Relaxed structures: TiMoTe4

Biaxial strain was applied to TiMoTe4 in the (0001) plane. Positive strain is tensile. The atoms and the rest of the lattice relaxed, so that the only stress is the imposed one.

TiMoTe4 (P-6m2), relaxed in rVV10 (VASP):
{"group": "P-6m2", "cell": {"a": 3.699, "c": 13.963}, "sites": [["Mo", "1d", "1/3", "2/3", 0.5], ["Te", "2g", 0, 0, 0.3717], ["Te", "2h", "1/3", "2/3", 0.1299], ["Ti", "1a", 0, 0, 0]]}

TiMoTe4 (P-6m2), -1.2% biaxial strain in the (0001) plane, relaxed in rVV10 (VASP):
{"group": "P-6m2", "cell": {"a": 3.654, "c": 14.098}, "sites": [["Mo", "1d", "1/3", "2/3", 0.5], ["Te", "2g", 0, 0, 0.3718], ["Te", "2h", "1/3", "2/3", 0.13], ["Ti", "1a", 0, 0, 0]]}

TiMoTe4 (P-6m2), +1.2% biaxial strain in the (0001) plane, relaxed in rVV10 (VASP):
{"group": "P-6m2", "cell": {"a": 3.743, "c": 13.849}, "sites": [["Mo", "1d", "1/3", "2/3", 0.5], ["Te", "2g", 0, 0, 0.3717], ["Te", "2h", "1/3", "2/3", 0.1299], ["Ti", "1a", 0, 0, 0]]}

TiMoTe4 (P-6m2), +2.4% biaxial strain in the (0001) plane, relaxed in rVV10 (VASP):
{"group": "P-6m2", "cell": {"a": 3.788, "c": 13.747}, "sites": [["Mo", "1d", "1/3", "2/3", 0.5], ["Te", "2g", 0, 0, 0.3718], ["Te", "2h", "1/3", "2/3", 0.1299], ["Ti", "1a", 0, 0, 0]]}

TiMoTe4 (P-6m2), +2.4% biaxial strain in the (0001) plane, other dimensions held, relaxed in rVV10 (VASP):
{"group": "P-6m2", "cell": {"a": 3.788, "c": 13.959}, "sites": [["Mo", "1d", "1/3", "2/3", 0.5], ["Te", "2g", 0, 0, 0.3734], ["Te", "2h", "1/3", "2/3", 0.1283], ["Ti", "1a", 0, 0, 0]]}
